Crystal record: Mn2FeCo2Ni7 (Pm)

This crystal was derived from Mn3Co2Ni7 (P2/m; itself made from MnNi3 by substitution) by replacing 33.3% of the Mn by Fe in an ordered pattern.

How was it computed?
r2SCAN: meta-GGA DFT (our DFT code), gave the structure
PBEsol: plane-wave DFT (our DFT code), relaxed for itself
MACE-MPA-0: machine-learned potential, relaxed for itself

Computing times, on virtual CPUs of a shared Intel Xeon (Granite Rapids) server
Method | k-points | One run
r2SCAN (our DFT code) | 7×9×4 | 4.3 min on 16 CPUs
r2SCAN (VASP) | 7×9×4 | not given
PBEsol (our DFT code) | 7×9×4 | 2.7 min on 8 CPUs
MACE-MPA-0 | n/a | under 1 s on 1 CPU
One run is the wall time to compute the 12-atom cell from scratch, at fixed geometry with those k-points, plus any analysis of its bands, orbitals and charges, which differs between methods.

r2SCAN tends to overstate a metal's moments. The formation energy's elemental references include antiferromagnetic fcc Mn. The spins were started parallel, and another order may lie lower.

What does the calculation predict?
Property | r2SCAN | PBEsol | MACE-MPA-0
Formation energy (eV/atom) | −0.144 | −0.048 | −0.075
Spin moment per atom (μB) | 1.54 | 1.23 | n/a
Volume per atom (Å³) | 11.16 | 10.65 | 11.34
Bulk modulus (GPa) | n/a | n/a | 188

It has no band gap in r2SCAN, and the states at the Fermi level are mainly Ni d and Co d.

What is known of its stability?
At 0 K, MACE-MPA-0 finds no imaginary vibration in a supercell of 48 atoms.

Where are the atoms?
data_Mn2FeCo2Ni7
_symmetry_space_group_name_H-M 'Pm'
_symmetry_Int_Tables_number 6
_cell_length_a 5.015
_cell_length_b 3.553
_cell_length_c 7.912
_cell_angle_alpha 90
_cell_angle_beta 108.22
_cell_angle_gamma 90
loop_
_atom_site_label
_atom_site_fract_x
_atom_site_fract_y
_atom_site_fract_z
Fe1 0.8388 0 0.1691
Mn1 0.4868 0 0.4971
Mn2 0.1767 0 0.8353
Co1 0.1539 0.5 0.3304
Co2 0.8307 0.5 0.6642
Ni1 0.6616 0.5 0.331
Ni2 0.9903 0 0.4983
Ni3 0.3326 0.5 0.6675
Ni4 0.6747 0 0.8367
Ni5 0.0047 0.5 0.0014
Ni6 0.3375 0 0.1655
Ni7 0.5117 0.5 0.0034